Crystal record: W2CuPt (Pmmm)

This crystal was modelled from W2RuPt (Pmmm) by replacing Ru by Cu.

How was it computed?
Structure relaxed by r2SCAN in our DFT code. Relaxed separately: the hybrid HSE06 (our DFT code).

Computing times, on virtual CPUs of a shared AMD EPYC server
Method | k-points | One run
r2SCAN (our DFT code) | 13×9×7 | 39 s on 1 CPU
r2SCAN+rVV10 (VASP) | 13×9×7 | not given
HSE06 (our DFT code) | 11×7×6 | 49 s on 2 CPUs
One run is the wall time to compute the 4-atom cell from scratch, at fixed geometry with those k-points, plus any analysis of its bands, orbitals and charges, which differs between methods.

The plasma energy is the unscreened one, from the bands' slopes on the Fermi surface, which was sampled on a fine grid of its own, and not on the k-mesh. It is not the plasmon's energy, which is shifted by transitions between bands. Among metals that have been measured, Drude fits to optical data mostly come within 10% of such values for simple and noble metals. They are up to about 40% lower for transition metals and their compounds, and lower still for strongly correlated ones. The mean over directions is a root mean square. Spin-orbit coupling can matter with Pt and W: in tests on metals with 5d elements, it lowered the plasma energy by 5% typically and 17% at most. The product ρλ of resistivity and mean free path follows from the Fermi surface alone, which was sampled on a fine grid of its own, and not on the k-mesh. It assumes one mean free path λ for all electrons, and gives neither ρ nor λ by itself. The smaller it is, the less resistivity a thin film's or wire's surfaces add. As a guide to real films it is rough: among metals that have been measured, fits to resistivity against thickness match it for some, and are larger for most, at times tenfold. The mean over directions is a harmonic one. Spin-orbit coupling can matter with Pt and W: in tests on W and Pt, it raised ρλ by 10 to 25%. HSE06 tends to make a metal's bands too wide and its moments too large, so a GGA is often nearer to measurement.

Where are the atoms?
The crystal is orthorhombic, Pmmm (No. 47), with a = 2.675 Å, b = 4.075 Å, c = 5.343 Å. Its sites are Cu 1f (1/2, 1/2, 0); W 2q (0, 0, 0.238); Pt 1h (1/2, 1/2, 1/2).

What is known of its stability?
At 0 K, PBEsol in our DFT code finds an imaginary vibration in a supercell of 120 atoms, which may only come from too few k-points, though PBEsol in the program VASP finds no imaginary vibration at the zone centre. In r2SCAN it is unstable against its elements.

What does the calculation predict?
Property | Method and value
Formation energy (eV/atom) | r2SCAN gives 0.086, HSE06 gives 0.118
Volume per atom (Å³) | r2SCAN gives 14.56, HSE06 gives 14.52
Drude plasma energy (mean over directions), in eV | r2SCAN gives 5.78
Resistivity times mean free path, ρλ (mean over directions), in 10⁻¹⁶ Ω m² | r2SCAN gives 10.14

It has no band gap in r2SCAN. It has none in HSE06 either.